Relaxed structures: SnO2

The amount of F in strained SnO2 was varied, by putting it in place of one O atom in cells of 24, 12 and 6 atoms. In each cell the atoms and the lattice normal to the strained plane relaxed.

SnO2 (P42/mnm), under +3% of biaxial strain in the (001) plane, relaxed in PBE (VASP):
{"group": "P4_2/mnm", "cell": {"a": 4.965, "c": 3.189}, "sites": [["O", "4f", 0.1925, 0.8075, 0.5], ["Sn", "2a", 0, 0, 0]]}

F substituting for O in SnO2 (P42/mnm), under +3% of biaxial strain in the (001) plane, 6.25% F, relaxed in PBE (VASP):
{"group": "Imm2", "cell": {"a": 7.021, "b": 12.969, "c": 7.021}, "sites": [["F", "2b", 0, 0.5, 0.799], ["O", "2a", 0, 0, 0.1954], ["O", "2a", 0, 0, 0.8069], ["O", "2b", 0, 0.5, 0.1772], ["O", "4d", 0, 0.2455, 0.1986], ["O", "4d", 0, 0.249, 0.8094], ["O", "8e", 0.1913, 0.3765, 0.4984], ["O", "8e", 0.1957, 0.1248, 0.5011], ["Sn", "2a", 0, 0, 0.501], ["Sn", "2b", 0, 0.5, 0.475], ["Sn", "4d", 0, 0.1227, 0.0013], ["Sn", "4d", 0, 0.2498, 0.5042], ["Sn", "4d", 0, 0.3673, 0.0103]]}

F substituting for O in SnO2 (P42/mnm), under +3% of biaxial strain in the (001) plane, 12.5% F, relaxed in PBE (VASP):
12
Lattice="-4.9649 0 3.295 0 -4.9649 3.295 4.9649 0 3.295" pbc="T T T"
O 1.014 -1.014 1.647
Sn 0.057 -0.057 3.221
O 1.517 -3.442 3.304
O -1.523 -1.517 3.286
O 3.442 -1.517 3.304
Sn -4.908 -0.057 3.369
O -0.933 -4.032 4.942
Sn -2.439 -2.526 4.942
Sn 2.367 -2.367 4.942
O 0.889 -0.889 4.942
O 1.517 -3.442 6.581
F -0.999 -3.966 8.237

F substituting for O in SnO2 (P42/mnm), under +3% of biaxial strain in the (001) plane, 25% F, relaxed in PBE (VASP):
6
Lattice="0 0 3.4012 -4.9649 0 0 0 -4.9649 0" pbc="T T T"
O -3.441 -3.428 0
O -1.536 -1.524 0
Sn -4.855 -0.11 0
F -0.992 -3.973 1.701
Sn -2.544 -2.421 1.701
O -4.009 -0.956 1.701
